Relaxed structures: W3MoGeSi7

Biaxial strain was applied to W3MoGeSi7 in the (001) plane. Positive strain is tensile. Indices refer to the conventional cell of the ordered crystal (Cm). The atoms and the rest of the lattice relaxed, so that the only stress is the imposed one.

W3MoGeSi7 (Cm), +1.2% biaxial strain in the (001) plane, relaxed in r2SCAN (VASP):
{"group": "Cm", "cell": {"a": 12.618, "b": 3.264, "c": 8.463, "beta": 106.9}, "sites": [["Ge", "2a", 0.4164, 0.5, 0.2502], ["Mo", "2a", 0.0007, 0, 0.9982], ["Si", "2a", 0.084, 0, 0.7492], ["Si", "2a", 0.0872, 0.5, 0.2493], ["Si", "2a", 0.1654, 0, 0.5019], ["Si", "2a", 0.1655, 0.5, 0.0011], ["Si", "2a", 0.3318, 0, 0.9932], ["Si", "2a", 0.3335, 0.5, 0.5009], ["Si", "2a", 0.4168, 0, 0.7521], ["W", "2a", 0.0008, 0.5, 0.5039], ["W", "2a", 0.2479, 0, 0.2503], ["W", "2a", 0.25, 0.5, 0.7498]]}

W3MoGeSi7 (Cm), +1.2% biaxial strain in the (001) plane, relaxed in PBEsol (VASP):
{"group": "Cm", "cell": {"a": 12.599, "b": 3.253, "c": 8.466, "beta": 107.13}, "sites": [["Ge", "2a", 0.4164, 0.5, 0.2499], ["Mo", "2a", 0.0007, 0, 0.9982], ["Si", "2a", 0.0839, 0, 0.7496], ["Si", "2a", 0.0868, 0.5, 0.2492], ["Si", "2a", 0.1655, 0, 0.5016], ["Si", "2a", 0.1655, 0.5, 0.0008], ["Si", "2a", 0.332, 0, 0.9937], ["Si", "2a", 0.3335, 0.5, 0.501], ["Si", "2a", 0.417, 0, 0.752], ["W", "2a", 0.0008, 0.5, 0.5039], ["W", "2a", 0.2479, 0, 0.2503], ["W", "2a", 0.25, 0.5, 0.7498]]}

W3MoGeSi7 (Cm), +2.4% biaxial strain in the (001) plane, relaxed in r2SCAN (VASP):
{"group": "Cm", "cell": {"a": 12.768, "b": 3.302, "c": 8.437, "beta": 107.12}, "sites": [["Ge", "2a", 0.4161, 0.5, 0.2502], ["Mo", "2a", 0.0008, 0, 0.9982], ["Si", "2a", 0.0841, 0, 0.749], ["Si", "2a", 0.0876, 0.5, 0.2493], ["Si", "2a", 0.1651, 0, 0.502], ["Si", "2a", 0.1654, 0.5, 0.0011], ["Si", "2a", 0.3318, 0, 0.993], ["Si", "2a", 0.3337, 0.5, 0.5008], ["Si", "2a", 0.4167, 0, 0.7522], ["W", "2a", 0.0009, 0.5, 0.504], ["W", "2a", 0.2478, 0, 0.2504], ["W", "2a", 0.25, 0.5, 0.7498]]}

W3MoGeSi7 (Cm), +2.4% biaxial strain in the (001) plane, relaxed in PBEsol (VASP):
{"group": "Cm", "cell": {"a": 12.748, "b": 3.291, "c": 8.439, "beta": 107.36}, "sites": [["Ge", "2a", 0.4162, 0.5, 0.2499], ["Mo", "2a", 0.0008, 0, 0.9982], ["Si", "2a", 0.084, 0, 0.7495], ["Si", "2a", 0.0871, 0.5, 0.2492], ["Si", "2a", 0.1653, 0, 0.5017], ["Si", "2a", 0.1654, 0.5, 0.0009], ["Si", "2a", 0.332, 0, 0.9935], ["Si", "2a", 0.3336, 0.5, 0.5009], ["Si", "2a", 0.4169, 0, 0.7521], ["W", "2a", 0.0009, 0.5, 0.5039], ["W", "2a", 0.2479, 0, 0.2503], ["W", "2a", 0.25, 0.5, 0.7498]]}

W3MoGeSi7 (Cm), +3.6% biaxial strain in the (001) plane, relaxed in r2SCAN (VASP):
{"group": "Cm", "cell": {"a": 12.917, "b": 3.341, "c": 8.412, "beta": 107.33}, "sites": [["Ge", "2a", 0.4159, 0.5, 0.2503], ["Mo", "2a", 0.001, 0, 0.9982], ["Si", "2a", 0.0842, 0, 0.7488], ["Si", "2a", 0.0879, 0.5, 0.2493], ["Si", "2a", 0.1649, 0, 0.5022], ["Si", "2a", 0.1653, 0.5, 0.0012], ["Si", "2a", 0.3317, 0, 0.9927], ["Si", "2a", 0.3337, 0.5, 0.5007], ["Si", "2a", 0.4166, 0, 0.7524], ["W", "2a", 0.001, 0.5, 0.504], ["W", "2a", 0.2477, 0, 0.2504], ["W", "2a", 0.2501, 0.5, 0.7498]]}

W3MoGeSi7 (Cm), +3.6% biaxial strain in the (001) plane, relaxed in PBEsol (VASP):
{"group": "Cm", "cell": {"a": 12.898, "b": 3.33, "c": 8.412, "beta": 107.61}, "sites": [["Ge", "2a", 0.4161, 0.5, 0.25], ["Mo", "2a", 0.001, 0, 0.9983], ["Si", "2a", 0.084, 0, 0.7493], ["Si", "2a", 0.0874, 0.5, 0.2492], ["Si", "2a", 0.1651, 0, 0.5018], ["Si", "2a", 0.1653, 0.5, 0.0009], ["Si", "2a", 0.3318, 0, 0.9933], ["Si", "2a", 0.3336, 0.5, 0.5008], ["Si", "2a", 0.4169, 0, 0.7523], ["W", "2a", 0.001, 0.5, 0.5039], ["W", "2a", 0.2478, 0, 0.2504], ["W", "2a", 0.25, 0.5, 0.7498]]}

W3MoGeSi7 (Cm), +3.6% biaxial strain in the (001) plane, other dimensions held, relaxed in r2SCAN (VASP):
{"group": "Cm", "cell": {"a": 12.917, "b": 3.341, "c": 8.515, "beta": 107.24}, "sites": [["Ge", "2a", 0.416, 0.5, 0.2507], ["Mo", "2a", 0.0009, 0, 0.9981], ["Si", "2a", 0.0842, 0, 0.7485], ["Si", "2a", 0.088, 0.5, 0.249], ["Si", "2a", 0.1648, 0, 0.5025], ["Si", "2a", 0.1653, 0.5, 0.0017], ["Si", "2a", 0.3318, 0, 0.9922], ["Si", "2a", 0.3337, 0.5, 0.5004], ["Si", "2a", 0.4166, 0, 0.7525], ["W", "2a", 0.0009, 0.5, 0.5042], ["W", "2a", 0.2476, 0, 0.2505], ["W", "2a", 0.2501, 0.5, 0.7498]]}

W3MoGeSi7 (Cm), +3.6% biaxial strain in the (001) plane, other dimensions held, relaxed in PBEsol (VASP):
{"group": "Cm", "cell": {"a": 12.898, "b": 3.33, "c": 8.52, "beta": 107.47}, "sites": [["Ge", "2a", 0.4162, 0.5, 0.2504], ["Mo", "2a", 0.0009, 0, 0.9981], ["Si", "2a", 0.084, 0, 0.7489], ["Si", "2a", 0.0875, 0.5, 0.2489], ["Si", "2a", 0.1651, 0, 0.5022], ["Si", "2a", 0.1654, 0.5, 0.0014], ["Si", "2a", 0.3319, 0, 0.9928], ["Si", "2a", 0.3336, 0.5, 0.5005], ["Si", "2a", 0.4168, 0, 0.7525], ["W", "2a", 0.0009, 0.5, 0.5041], ["W", "2a", 0.2477, 0, 0.2505], ["W", "2a", 0.25, 0.5, 0.7498]]}
